Co2CuAuIn3Al3 (Pm)

Co2CuAuIn3Al3 was built from Co2Au2In3Al3 (Pm; itself made from Al3Ni2 by substitution) by replacing 50% of the Au by Cu in an ordered pattern.

How was it computed?
The geometry is from PBE (GPAW, 650 eV cutoff) under symmetry constraints. Single-point runs followed with LAK (VASP). Values from the machine-learned potential PET-OMat-S follow a separate relaxation.

Computing times, on virtual CPUs of a shared server
Method | k-points | One run
PBE (GPAW) | 6×8×4 | 1.9 min on 8 CPUs
LAK (VASP) | 6×8×4 | not given
PET-OMat-S | n/a | under 1 s on 1 CPU
One run is the wall time to compute the 10-atom cell from scratch, at fixed geometry with those k-points, plus any analysis of its bands, orbitals and charges, which differs between methods.

The density of states is a broadened average over interpolated bands, and can be 20% or more from the value at the Fermi level itself. The properties listed below are for a state with no moment on Co.

What does the calculation predict?
Property | Method and value
Formation energy (eV/atom) | PBE gives −0.153, PET-OMat-S gives −0.147
Volume per atom (Å³) | PBE gives 17.42, PET-OMat-S gives 17.40
Bulk modulus (GPa) | PET-OMat-S gives 96
Density of states within 0.4 eV of E_F (states/eV per atom) | PBE gives 0.39, LAK gives 0.35

It has no band gap in PBE, and the states at the Fermi level are mainly Co d.

What is known of its stability?
At 0 K, PET-OMat-S finds no imaginary vibration in a supercell of 40 atoms. Its PBE energy of mixing from Co2Au2In3Al3 and Co2Cu2In3Al3 in the Pm structure is +22 meV/atom.

Where are the atoms?
data_Co2CuAuIn3Al3
_symmetry_space_group_name_H-M 'Pm'
_symmetry_Int_Tables_number 6
_cell_length_a 5.266
_cell_length_b 4.269
_cell_length_c 7.748
_cell_angle_alpha 90
_cell_angle_beta 90.15
_cell_angle_gamma 90
loop_
_atom_site_label
_atom_site_fract_x
_atom_site_fract_y
_atom_site_fract_z
Al1 0.9177 0.5 0.0066
Al2 0.3652 0.5 0.2932
Al3 0.6711 0 0.1749
Co1 0.8534 0.5 0.3078
Co2 0.8761 0 0.8598
In1 0.9932 0 0.4906
In2 0.3872 0 0.8675
In3 0.6393 0.5 0.6312
Cu1 0.1527 0 0.1686
Au1 0.1441 0.5 0.6997